Ca2SnGeTe4 (P2/m)

This crystal was modelled from Ca2SnGeSe4 (P2/m) by replacing Se by Te.

Method
The geometry is from HSE06 (our DFT code, 420 eV cutoff) under symmetry constraints. Single-point runs followed with G0W0@HSE06 (VASP). Values from r2SCAN (our DFT code) follow a separate relaxation.

Computing times, on virtual CPUs of a shared AMD EPYC server
Method | k-points | One run
HSE06 (our DFT code) | 4×6×4 | 59 s on 4 CPUs
r2SCAN (our DFT code) | 4×6×4 | 74 s on 1 CPU
GLLB-SC (GPAW) | 4×6×4 | not given
MS1 (VASP) | 4×6×4 | not given
B3LYP (our DFT code) | 3×4×3 | 64 s on 2 CPUs
G0W0@HSE06 (VASP) | 2×4×2 | not given
evGW0@r2SCAN (VASP) | 2×4×2 | not given
One run is the wall time to compute the 8-atom cell from scratch, at fixed geometry with those k-points, plus any analysis of its bands, orbitals and charges, which differs between methods. Semilocal runs correct the energies, forces and stresses of B3LYP (our DFT code) for a coarse k-mesh, and a single run's time leaves them out.

The G0W0@HSE06 gap is rough, as its basis and k-mesh aren't fully converged. Spin-orbit coupling is left out of the properties listed below, though the crystal holds Te.

Structure
The crystal is monoclinic (P2/m). Its primitive cell in POSCAR format:
Ca2SnGeTe4
1.0
7.7055 0 0.0003
0 4.4436 0
-2.5627 0 7.3219
Ca Ge Te Sn
2 1 4 1
Direct
0 0 0
0.5 0.5 0
0.5 0 0.5
0.2568 0 0.7447
0.7432 0 0.2553
0.2623 0.5 0.2618
0.7377 0.5 0.7382
0 0.5 0.5

Ca has 6 Te at 3.15 to 3.23 Å; Sn has 6 Te at 3.16 Å; Ge has 6 Te at 3.08 Å.

Properties
Property | HSE06 | G0W0@HSE06 | r2SCAN
Band gap (eV) | 1.59 | 1.76 | 1.34
Formation energy (eV/atom) | −0.932 | n/a | −0.958
Volume per atom (Å³) | 31.34 | n/a | 31.48
Harmonic-mean electron mass (m_e) | n/a | n/a | 0.229
Harmonic-mean hole mass (m_e) | n/a | n/a | 0.33

In HSE06 the gap is direct. The self-consistent evGW0@r2SCAN in the program VASP gives a band gap of 1.75 eV.

Stability
At 0 K, HSE06 finds a vibration that is very soft or unstable, though PBEsol in our DFT code finds no imaginary vibration at the zone centre.